Relaxed structures: AlB3N4

Films of AlB3N4 with (11-20) faces were cut to different thicknesses. Each has the bulk's composition, and bare surfaces. Indices refer to the conventional cell of the ordered crystal (P3m1). The in-plane lattice was held at the bulk's, and all atoms relaxed.

The (11-20) surface of AlB3N4 (P3m1), 4.1 Å film, relaxed in PBE (Quantum ESPRESSO):
24
Lattice="8.972 0 0 0 4.6863 0 0 0 15.7059" pbc="T T F"
N 3.591 3.956 6.269
Al 4.507 2.393 6.361
N 1.542 2.44 6.612
N 6.307 2.391 6.566
N 8.395 3.826 6.617
B 2.245 3.745 6.697
B 0.131 2.542 6.777
B 6.984 3.677 6.781
B 0.018 0.013 7.853
N 1.625 0.029 7.853
N 6.335 0.007 7.853
N 8.46 1.541 7.853
B 2.148 1.575 7.853
N 3.696 1.621 7.853
B 6.842 1.554 7.853
Al 4.406 4.64 7.853
B 0.131 2.542 8.928
B 6.984 3.677 8.925
B 2.245 3.745 9.009
N 1.542 2.44 9.094
N 6.307 2.391 9.14
N 8.395 3.826 9.088
Al 4.507 2.393 9.345
N 3.591 3.956 9.437

The (11-20) surface of AlB3N4 (P3m1), 5.4 Å film, relaxed in PBE (Quantum ESPRESSO):
32
Lattice="8.972 0 0 0 4.6863 0 0 0 17.0588" pbc="T T F"
N 3.634 3.939 6.075
Al 4.486 2.371 6.206
N 6.249 2.455 6.396
N 8.382 3.726 6.549
B 2.283 3.809 6.537
N 1.583 2.544 6.58
B 0.137 2.524 6.673
B 6.938 3.685 6.702
B 0.143 0.184 6.949
B 6.93 1.316 6.916
N 8.372 1.374 7.029
N 1.576 0.21 7.149
N 6.214 0.108 7.23
B 2.269 1.474 7.217
Al 4.415 4.612 7.644
N 3.681 1.6 7.698
Al 4.415 2.269 9.415
N 3.681 3.943 9.361
N 6.214 2.451 9.829
B 2.269 3.817 9.842
N 1.576 2.553 9.91
N 8.372 3.717 10.03
B 0.143 2.527 10.11
B 6.93 3.659 10.143
B 0.137 0.181 10.386
B 6.938 1.342 10.357
N 1.583 0.201 10.479
N 8.382 1.383 10.51
B 2.283 1.466 10.522
N 6.249 0.112 10.662
Al 4.486 0.027 10.853
N 3.634 1.595 10.984

The (11-20) surface of AlB3N4 (P3m1), 6.8 Å film, relaxed in PBE (Quantum ESPRESSO):
40
Lattice="8.972 0 0 0 4.6863 0 0 0 18.4117" pbc="T T F"
N 3.54 3.932 6.149
Al 4.488 2.393 6.255
N 1.517 2.445 6.707
N 6.26 2.448 6.669
B 2.229 3.74 6.727
N 8.388 3.811 6.741
B 0.12 2.533 6.901
B 6.983 3.712 6.895
Al 4.434 4.627 7.648
N 3.701 1.585 7.691
N 1.638 0.015 7.844
B 2.164 1.559 7.823
B 0.038 0.004 7.871
N 6.344 0.037 7.863
N 8.466 1.536 7.88
B 6.859 1.572 7.861
B 0.062 2.338 9.206
N 1.658 2.32 9.206
Al 4.479 2.288 9.206
N 6.388 2.337 9.206
B 2.195 3.898 9.206
N 3.728 3.937 9.206
B 6.884 3.907 9.206
N 8.496 3.927 9.206
B 0.038 0.004 10.541
N 6.344 0.037 10.549
N 8.466 1.536 10.532
N 1.638 0.015 10.568
B 2.164 1.559 10.589
B 6.859 1.572 10.55
N 3.701 1.585 10.721
Al 4.434 4.627 10.764
B 0.12 2.533 11.511
B 6.983 3.712 11.516
N 1.517 2.445 11.704
N 6.26 2.448 11.743
B 2.229 3.74 11.685
N 8.388 3.811 11.67
Al 4.488 2.393 12.157
N 3.54 3.932 12.263
